Relaxed structures: Mo2Ru3

In Mo2Ru3 at 12 GPa, every Ru atom was replaced by Co, Ir or Pt. Each began in the structure of Mo2Ru3, and the atoms and the lattice relaxed at 12 GPa within its symmetry.

Mo2Ru3 (P3m1), at 12 GPa, relaxed in PBEsol (VASP):
{"group": "P3m1", "cell": {"a": 2.695, "c": 21.704}, "sites": [["Mo", "1b", "1/3", "2/3", 0.0501], ["Mo", "1b", "1/3", "2/3", 0.2515], ["Mo", "1b", "1/3", "2/3", 0.6439], ["Mo", "1c", "2/3", "1/3", 0.7547], ["Ru", "1b", "1/3", "2/3", 0.4481], ["Ru", "1b", "1/3", "2/3", 0.8529], ["Ru", "1c", "2/3", "1/3", 0.151], ["Ru", "1c", "2/3", "1/3", 0.3516], ["Ru", "1c", "2/3", "1/3", 0.5451], ["Ru", "1c", "2/3", "1/3", 0.9511]]}

Mo2Co3 (P3m1), at 12 GPa, spin-polarized, relaxed in PBEsol (VASP):
{"group": "P3m1", "cell": {"a": 2.594, "c": 20.368}, "sites": [["Co", "1b", "1/3", "2/3", 0.4461], ["Co", "1b", "1/3", "2/3", 0.8585], ["Co", "1c", "2/3", "1/3", 0.1523], ["Co", "1c", "2/3", "1/3", 0.3549], ["Co", "1c", "2/3", "1/3", 0.5374], ["Co", "1c", "2/3", "1/3", 0.95], ["Mo", "1b", "1/3", "2/3", 0.05], ["Mo", "1b", "1/3", "2/3", 0.2543], ["Mo", "1b", "1/3", "2/3", 0.6377], ["Mo", "1c", "2/3", "1/3", 0.7587]]}

Mo2Ir3 (P3m1), at 12 GPa, relaxed in PBEsol (VASP):
{"group": "P3m1", "cell": {"a": 2.715, "c": 22.054}, "sites": [["Ir", "1b", "1/3", "2/3", 0.4482], ["Ir", "1b", "1/3", "2/3", 0.8507], ["Ir", "1c", "2/3", "1/3", 0.1507], ["Ir", "1c", "2/3", "1/3", 0.3475], ["Ir", "1c", "2/3", "1/3", 0.5484], ["Ir", "1c", "2/3", "1/3", 0.954], ["Mo", "1b", "1/3", "2/3", 0.0503], ["Mo", "1b", "1/3", "2/3", 0.251], ["Mo", "1b", "1/3", "2/3", 0.645], ["Mo", "1c", "2/3", "1/3", 0.7543]]}

Mo2Pt3 (P3m1), at 12 GPa, relaxed in PBEsol (VASP):
{"group": "P3m1", "cell": {"a": 2.737, "c": 22.39}, "sites": [["Mo", "1b", "1/3", "2/3", 0.0511], ["Mo", "1b", "1/3", "2/3", 0.2492], ["Mo", "1b", "1/3", "2/3", 0.6474], ["Mo", "1c", "2/3", "1/3", 0.7532], ["Pt", "1b", "1/3", "2/3", 0.4482], ["Pt", "1b", "1/3", "2/3", 0.8498], ["Pt", "1c", "2/3", "1/3", 0.15], ["Pt", "1c", "2/3", "1/3", 0.3447], ["Pt", "1c", "2/3", "1/3", 0.5519], ["Pt", "1c", "2/3", "1/3", 0.9545]]}
